Relaxed structures: CuInO2

Superlattices of CuInO2 and CuAlO2 were built with (0001) interfaces. Each has n planes of In and then n of Al, and n was varied. Each stands free: its atoms and lattice relaxed, so the two kinds of layer share one in-plane lattice. The two pure crystals are given unstrained, in the same structure.

Cu2AlInO4 (P3m1), 2 + 2 superlattice, spin-polarized, unstable to distortion according to a learned potential, relaxed in PBE:
{"group": "P3m1", "cell": {"a": 3.24, "c": 22.372}, "sites": [["Al", "1a", 0, 0, 0.2472], ["Al", "1a", 0, 0, 0.9871], ["Cu", "1b", "1/3", "2/3", 0.0979], ["Cu", "1b", "1/3", "2/3", 0.3621], ["Cu", "1b", "1/3", "2/3", 0.6311], ["Cu", "1b", "1/3", "2/3", 0.8686], ["In", "1a", 0, 0, 0.5012], ["In", "1a", 0, 0, 0.7711], ["O", "1a", 0, 0, 0.0795], ["O", "1a", 0, 0, 0.3252], ["O", "1a", 0, 0, 0.594], ["O", "1a", 0, 0, 0.9043], ["O", "1b", "1/3", "2/3", 0.2258], ["O", "1b", "1/3", "2/3", 0.4546], ["O", "1b", "1/3", "2/3", 0.7196], ["O", "1b", "1/3", "2/3", 0.9913]]}
